Relaxed structures: Cs2TeCl4Br2

In Cs2TeCl4Br2, a fraction x of the Br atoms was replaced by I. Every composition used one cell of 9 atoms with 2 of these sites, and the atoms and the lattice relaxed.

Cs2TeCl4Br2 (I4/mmm), relaxed in r2SCAN+D3(BJ)-ATM (our DFT code):
{"group": "I4/mmm", "cell": {"a": 7.58, "c": 10.48}, "sites": [["Br", "4e", 0, 0, 0.259], ["Cl", "8h", 0.2385, 0.2385, 0], ["Cs", "4d", 0, 0.5, 0.25], ["Te", "2a", 0, 0, 0]]}

Cs2TeCl4Br2 (I4/mmm), relaxed in mBEEF (VASP):
{"group": "I4/mmm", "cell": {"a": 7.783, "c": 10.743}, "sites": [["Br", "4e", 0, 0, 0.2526], ["Cl", "8h", 0.232, 0.232, 0], ["Cs", "4d", 0, 0.5, 0.25], ["Te", "2a", 0, 0, 0]]}

Cs2TeCl4Br2 (I4/mmm), relaxed in PBEsol+D3 (SIESTA):
{"group": "I4/mmm", "cell": {"a": 7.489, "c": 10.224}, "sites": [["Br", "4e", 0, 0, 0.2665], ["Cl", "8h", 0.2436, 0.2436, 0], ["Cs", "4d", 0, 0.5, 0.25], ["Te", "2a", 0, 0, 0]]}

Cs2TeCl4IBr (I4mm), relaxed in PBEsol (our DFT code):
{"group": "I4mm", "cell": {"a": 7.736, "c": 10.417}, "sites": [["Br", "2a", 0, 0, 0.7377], ["Cl", "8c", 0.2331, 0.2331, 0.9988], ["Cs", "4b", 0, 0.5, 0.2455], ["I", "2a", 0, 0, 0.2774], ["Te", "2a", 0, 0, 0.9987]]}

Cs2TeCl4IBr (I4mm), relaxed in r2SCAN+D3(BJ)-ATM (our DFT code):
{"group": "I4mm", "cell": {"a": 7.787, "c": 10.448}, "sites": [["Br", "2a", 0, 0, 0.7362], ["Cl", "8c", 0.2323, 0.2323, 0.999], ["Cs", "4b", 0, 0.5, 0.2464], ["I", "2a", 0, 0, 0.2769], ["Te", "2a", 0, 0, 0.9983]]}

Cs2TeCl4IBr (I4mm), relaxed in mBEEF (VASP):
{"group": "I4mm", "cell": {"a": 7.99, "c": 10.709}, "sites": [["Br", "2a", 0, 0, 0.743], ["Cl", "8c", 0.2261, 0.2261, 0.9992], ["Cs", "4b", 0, 0.5, 0.2455], ["I", "2a", 0, 0, 0.2706], ["Te", "2a", 0, 0, 0.9986]]}

Cs2TeCl4IBr (I4mm), relaxed in PBEsol+D3 (SIESTA):
{"group": "I4mm", "cell": {"a": 7.708, "c": 10.078}, "sites": [["Br", "2a", 0, 0, 0.7252], ["Cl", "8c", 0.2368, 0.2368, 0.9993], ["Cs", "4b", 0, 0.5, 0.2467], ["I", "2a", 0, 0, 0.2865], ["Te", "2a", 0, 0, 0.9978]]}

Cs2TeCl4I2 (I4/mmm), relaxed in PBEsol+D3 (SIESTA):
{"group": "I4/mmm", "cell": {"a": 7.938, "c": 9.849}, "sites": [["Cl", "8h", 0.2298, 0.2298, 0], ["Cs", "4d", 0, 0.5, 0.25], ["I", "4e", 0, 0, 0.2981], ["Te", "2a", 0, 0, 0]]}
